Crystal record: Ni9AlSn2 (P4/mmm)

This crystal was derived from Pt9AlSn2 (P4/mmm) by replacing Pt by Ni.

How was it computed?
The geometry is from r2SCAN (VASP, 450 eV cutoff) under symmetry constraints. Values from PBEsol (VASP), the machine-learned potential MACE-MPA-0 and N12 (VASP) follow a separate relaxation.

Computing times, on virtual CPUs of a shared Intel Xeon server
Method | k-points | One run
r2SCAN (VASP) | 9×9×3 | 2.6 min on 6 CPUs
PBEsol (VASP) | 9×9×3 | 2.6 min on 1 CPU
N12 (VASP) | 9×9×3 | 3.1 min on 1 CPU
MACE-MPA-0 | n/a | under 1 s on 1 CPU
One run is the wall time to compute the 12-atom cell from scratch, at fixed geometry with those k-points, plus any analysis of its bands, orbitals and charges, which differs between methods.

The properties listed below are for a state with no moment on Ni. N12 is a nonseparable gradient functional of the Minnesota family, fitted to molecules and solids. The density of states is a broadened average over interpolated bands, and can be 20% or more from the value at the Fermi level itself.

Where are the atoms?
The crystal is tetragonal, P4/mmm (No. 123), with a = 3.658 Å, c = 10.788 Å. Its sites are Al 1c (1/2, 1/2, 0); Sn 2h (1/2, 1/2, 0.3266); Ni 1a (0, 0, 0), 2e (0, 1/2, 1/2), 2g (0, 0, 0.3284), 4i (0, 1/2, 0.1542).

What does the calculation predict?
Property | r2SCAN | PBEsol | MACE-MPA-0 | N12
Formation energy (eV/atom) | −0.225 | −0.298 | −0.262 | −0.372
Volume per atom (Å³) | 12.03 | 11.93 | 12.37 | 11.95
Bulk modulus (GPa) | n/a | n/a | 170 | n/a
Density of states within 0.4 eV of E_F (states/eV per atom) | 0.86 | 0.96 | n/a | 0.96

It has no band gap in r2SCAN, and the states at the Fermi level are mainly Ni d.

What is known of its stability?
At 0 K, MACE-MPA-0 finds no imaginary vibration in a supercell of 48 atoms.